Relaxed structures: Sc4AgZnGa2

One point defect at a time was put into Sc4AgZnGa2: Sc vacancy (8-fold site); Ga vacancy; Sc-on-Ga antisite. The perfect cell has 32 atoms. Its lattice was held, and the atoms relaxed.

A neutral Sc vacancy (8-fold site) in Sc4AgZnGa2 (R-3m), 32-atom cell, relaxed in r2SCAN:
{"group": "R3m", "cell": {"a": 9.501, "c": 23.273}, "sites": [["Ag", "3a", 0, 0, 0.5044], ["Ag", "9b", 0.1686, 0.3372, 0.8304], ["Ga", "3a", 0, 0, 0.251], ["Ga", "3a", 0, 0, 0.7517], ["Ga", "9b", 0.0047, 0.5024, 0.2484], ["Ga", "9b", 0.0194, 0.5097, 0.7508], ["Sc", "3a", 0, 0, 0.3751], ["Sc", "3a", 0, 0, 0.6268], ["Sc", "3a", 0, 0, 0.877], ["Sc", "9b", 0.004, 0.502, 0.3734], ["Sc", "9b", 0.006, 0.503, 0.1221], ["Sc", "9b", 0.0075, 0.5037, 0.6267], ["Sc", "9b", 0.0102, 0.5051, 0.8744], ["Zn", "3a", 0, 0, 0.0178], ["Zn", "9b", 0.0043, 0.5022, 0.9982]]}

A neutral Sc vacancy (8-fold site) in Sc4AgZnGa2 (R-3m), 32-atom cell, relaxed in PBEsol:
{"group": "R3m", "cell": {"a": 9.417, "c": 23.066}, "sites": [["Ag", "3a", 0, 0, 0.5047], ["Ag", "9b", 0.1688, 0.3377, 0.8301], ["Ga", "3a", 0, 0, 0.251], ["Ga", "3a", 0, 0, 0.7521], ["Ga", "9b", 0.005, 0.5025, 0.2482], ["Ga", "9b", 0.0229, 0.5115, 0.7511], ["Sc", "3a", 0, 0, 0.3752], ["Sc", "3a", 0, 0, 0.6271], ["Sc", "3a", 0, 0, 0.8773], ["Sc", "9b", 0.0054, 0.5027, 0.3728], ["Sc", "9b", 0.0063, 0.5031, 0.1218], ["Sc", "9b", 0.0084, 0.5042, 0.6268], ["Sc", "9b", 0.0095, 0.5048, 0.8746], ["Zn", "3a", 0, 0, 0.0191], ["Zn", "9b", 0.0049, 0.5024, 0.998]]}

A neutral Ga vacancy in Sc4AgZnGa2 (R-3m), 32-atom cell, relaxed in r2SCAN:
{"group": "R3m", "cell": {"a": 9.501, "c": 23.273}, "sites": [["Ag", "3a", 0, 0, 0.0025], ["Ag", "9b", 0.0069, 0.5035, 0.9983], ["Ga", "3a", 0, 0, 0.2549], ["Ga", "9b", 0.004, 0.502, 0.7498], ["Ga", "9b", 0.1671, 0.3341, 0.5836], ["Sc", "3a", 0, 0, 0.1281], ["Sc", "3a", 0, 0, 0.3787], ["Sc", "3a", 0, 0, 0.6246], ["Sc", "3a", 0, 0, 0.8687], ["Sc", "9b", 0.0018, 0.5009, 0.8735], ["Sc", "9b", 0.0038, 0.5019, 0.6235], ["Sc", "9b", 0.01, 0.505, 0.3776], ["Sc", "9b", 0.1694, 0.3388, 0.4592], ["Zn", "3a", 0, 0, 0.5009], ["Zn", "9b", 0.0041, 0.502, 0.4985]]}

A neutral Ga vacancy in Sc4AgZnGa2 (R-3m), 32-atom cell, relaxed in PBEsol:
{"group": "R3m", "cell": {"a": 9.417, "c": 23.066}, "sites": [["Ag", "3a", 0, 0, 0.5032], ["Ag", "9b", 0.0091, 0.5045, 0.4979], ["Ga", "3a", 0, 0, 0.7547], ["Ga", "9b", 0.0004, 0.5002, 0.7501], ["Ga", "9b", 0.0043, 0.5022, 0.2496], ["Sc", "3a", 0, 0, 0.1251], ["Sc", "3a", 0, 0, 0.3688], ["Sc", "3a", 0, 0, 0.6282], ["Sc", "3a", 0, 0, 0.879], ["Sc", "9b", 0.0017, 0.5009, 0.3733], ["Sc", "9b", 0.0045, 0.5022, 0.1234], ["Sc", "9b", 0.0106, 0.5053, 0.8777], ["Sc", "9b", 0.1694, 0.3389, 0.9593], ["Zn", "3a", 0, 0, 0.0013], ["Zn", "9b", 0.0023, 0.5012, 0.999]]}

A neutral Sc-on-Ga antisite in Sc4AgZnGa2 (R-3m), 32-atom cell, relaxed in r2SCAN:
{"group": "R3m", "cell": {"a": 9.501, "c": 23.273}, "sites": [["Ag", "3a", 0, 0, 0.9981], ["Ag", "9b", 0.1765, 0.3531, 0.3378], ["Ga", "3a", 0, 0, 0.2505], ["Ga", "9b", 0.0003, 0.5002, 0.75], ["Ga", "9b", 0.1681, 0.3362, 0.5845], ["Sc", "3a", 0, 0, 0.129], ["Sc", "3a", 0, 0, 0.3738], ["Sc", "3a", 0, 0, 0.617], ["Sc", "3a", 0, 0, 0.7487], ["Sc", "3a", 0, 0, 0.8767], ["Sc", "9b", 0.007, 0.5035, 0.8748], ["Sc", "9b", 0.0135, 0.5067, 0.1285], ["Sc", "9b", 0.1696, 0.3391, 0.9562], ["Sc", "9b", 0.1725, 0.3449, 0.7089], ["Zn", "3a", 0, 0, 0.499], ["Zn", "9b", 0.0203, 0.5101, 0.4952]]}

A neutral Sc-on-Ga antisite in Sc4AgZnGa2 (R-3m), 32-atom cell, relaxed in PBEsol:
{"group": "R3m", "cell": {"a": 9.417, "c": 23.066}, "sites": [["Ag", "3a", 0, 0, 0.4942], ["Ag", "9b", 0.1746, 0.3492, 0.8364], ["Ga", "3a", 0, 0, 0.7508], ["Ga", "9b", 0.1681, 0.3362, 0.5847], ["Ga", "9b", 0.1696, 0.3392, 0.0854], ["Sc", "3a", 0, 0, 0.1154], ["Sc", "3a", 0, 0, 0.2434], ["Sc", "3a", 0, 0, 0.3735], ["Sc", "3a", 0, 0, 0.6288], ["Sc", "3a", 0, 0, 0.874], ["Sc", "9b", 0.005, 0.5025, 0.3749], ["Sc", "9b", 0.0079, 0.504, 0.6293], ["Sc", "9b", 0.1693, 0.3385, 0.4566], ["Sc", "9b", 0.174, 0.348, 0.2103], ["Zn", "3a", 0, 0, 0.997], ["Zn", "9b", 0.014, 0.507, 0.9967]]}
